Trigonal Zn4SnSe4Te from first principles

This crystal was derived from Cd4SnSe4Te (R3m; itself made from Pb4SnS4Te by substitution) by replacing Cd by Zn.

The geometry is from PBE (VASP, 450 eV cutoff) under symmetry constraints. Values from the machine-learned potential PET-OMat-S follow a separate relaxation.

Computing times, on virtual CPUs of a shared server
Method | k-points | One run
PBE (VASP) | 9×9×9 | 3.9 min on 4 CPUs
PET-OMat-S | n/a | under 1 s on 1 CPU
One run is the wall time to compute the 10-atom cell from scratch, at fixed geometry with those k-points, plus any analysis of its bands, orbitals and charges, which differs between methods.

An atom moved by 0.9 Å as the cell relaxed, so its bonds may not be those that it was built with. The cell's proportions changed by 26% as it relaxed. Spin-orbit coupling is left out of the properties listed below, though the crystal holds Te.

The crystal is trigonal (R3m). Its primitive cell in extended XYZ format, in Å:
10
Lattice="-4.0913 0 0 2.0456 -3.5432 0 2.0456 1.1811 21.1565" pbc="T T T"
Se 0 -2.362 1.589
Se 0 0 5.607
Se -2.046 -1.181 9.595
Se 0 -2.362 13.605
Zn 0 0 1.187
Zn -2.046 -1.181 5.234
Zn 0 -2.362 9.216
Zn 0 0 13.203
Sn 2.046 -1.181 17.116
Te 0 0 18.852

Zn has 3 Se at 2.39 to 2.40 Å; Sn has 3 Te at 2.93 Å.

At 0 K, PET-OMat-S finds a vibration that is very soft or unstable.

Property | PBE | PET-OMat-S
Band gap (eV) | 0.66 | n/a
Formation energy (eV/atom) | −0.416 | −0.419
Volume per atom (Å³) | 30.67 | 30.24
Harmonic-mean electron mass (m_e) | 0.135 | n/a
Harmonic-mean hole mass (m_e) | 0.32 | n/a

In PBE the gap is direct; the valence edge is mainly Te p; the conduction edge is mainly Zn s and Se s. Local-orbital PBEsol in the program SIESTA has no result, as its relaxation didn't settle in 14 steps.